Relaxed structures: InGa5N6

In InGa5N6, a fraction x of the Ga atoms was replaced by Al. Every composition used one cell of 12 atoms with 5 of these sites, and the atoms and the lattice relaxed.

InAl2Ga3N6 (Cm), relaxed in PBE (VASP):
{"group": "Cm", "cell": {"a": 11.994, "b": 3.238, "c": 7.698, "beta": 104.98}, "sites": [["Al", "2a", 0.2254, 0.5, 0.9459], ["Al", "2a", 0.2802, 0.5, 0.5573], ["Ga", "2a", 0.1133, 0, 0.2158], ["Ga", "2a", 0.3846, 0, 0.2722], ["Ga", "2a", 0.4406, 0, 0.8947], ["In", "2a", 0.0575, 0, 0.6118], ["N", "2a", 0.0999, 0.5, 0.0622], ["N", "2a", 0.1717, 0.5, 0.6945], ["N", "2a", 0.264, 0, 0.4115], ["N", "2a", 0.3118, 0, 0.0146], ["N", "2a", 0.4202, 0.5, 0.7429], ["N", "2a", 0.4809, 0.5, 0.3265]]}
